Tetragonal Fe7Ni from first principles

The starting structure is a calculated one from the Alexandria database (agm005548101).

Structure relaxed by PBEsol in the program VASP. Also run on that structure: the hybrid HSE06 (our DFT code). Relaxed separately: the machine-learned potential SevenNet-0.

Computing times, on virtual CPUs of a shared AMD EPYC server
Method | k-points | One run
PBEsol (VASP) | 9×9×9 | not given
r2SCAN (our DFT code) | 9×9×9 | 71 s on 1 CPU
HSE06 (our DFT code) | 7×7×7 | 58 s on 12 CPUs
HSE12s (our DFT code) | 7×7×7 | 85 s on 12 CPUs
RPA@PBEsol (VASP) | n/a | not given
SevenNet-0 | n/a | under 1 s on 1 CPU
PBEsol+DMFT (w2dynamics) | 10×10×10 | not given
One run is the wall time to compute the 8-atom cell from scratch, at fixed geometry with those k-points, plus any analysis of its bands, orbitals and charges, which differs between methods. The RPA's time for a cell covers about twenty starts of its program, on the primitive cell and several k-meshes, which count as one run. DMFT's k-points and times are for primitive cells, which can have fewer atoms, and one run covers its bands and all the iterations of its loop.

The anisotropy is the energy with the spins across an axis, as a mean over such directions, less that with them along it. Here that axis is the crystal's main axis of symmetry. It is the spin-orbit part alone, with no dipolar or shape energy, for a perfectly ordered crystal at 0 K, from the magnetic force theorem on a finer k-mesh than the one listed (in the first method, 17×17×17). In tests on 17 metals, PBEsol gave the measured sign for 16, but came within a factor of two for only 10. HSE06 tends to make a metal's bands too wide and its moments too large, so a GGA is often nearer to measurement. The spins were started parallel, and another order may lie lower.

data_Fe7Ni
_symmetry_space_group_name_H-M 'I4/mmm'
_symmetry_Int_Tables_number 139
_cell_length_a 3.954
_cell_length_b 3.954
_cell_length_c 11.262
_cell_angle_alpha 90
_cell_angle_beta 90
_cell_angle_gamma 90
loop_
_atom_site_label
_atom_site_fract_x
_atom_site_fract_y
_atom_site_fract_z
Fe1 0 0 0
Fe2 0 0 0.2497
Fe3 0 0.5 0.1259
Ni1 0 0 0.5

Method | Formation energy (eV/atom) | Spin moment per atom (μB) | Volume per atom (Å³) | Magnetocrystalline anisotropy (positive for an easy axis), in meV/atom
PBEsol | 0.035 | 2.17 | 11.00 | −0.038
HSE06 | n/a | 2.55 | n/a | n/a
SevenNet-0 | −0.022 | n/a | 11.55 | n/a

It has no band gap in PBEsol, and the states at the Fermi level are mainly Fe d. It has none in HSE06 or HSE12s either. Dynamical mean-field theory (PBEsol+DMFT in w2dynamics; U = 6.6 eV and J = 0.82 eV on Fe d; U = 8.5 eV and J = 0.93 eV on Ni d) describes the paramagnet at 600 K. Such results depend on U and J. The paramagnet is a bad metal, in which d electrons of Fe scatter too strongly to form quasiparticles, so it has no mass enhancement. It has unscreened d moments of up to 1.8 μB.

At 0 K, PBEsol in our DFT code finds no imaginary vibration at the zone centre. In PBEsol it is unstable against its elements. The RPA's numerical error is about 5 meV per atom in a crystal with a clear gap and 15 in one without (40 in a magnetic metal), or at times three times that, so it doesn't resolve smaller differences. Its formation energies count from magnetic elements whose own energies can be 0.1 to 0.2 eV per atom off. In RPA@PBEsol (VASP), at the PBEsol geometry and so with some strain energy, this crystal's formation energy from the elements is 0.017 eV/atom.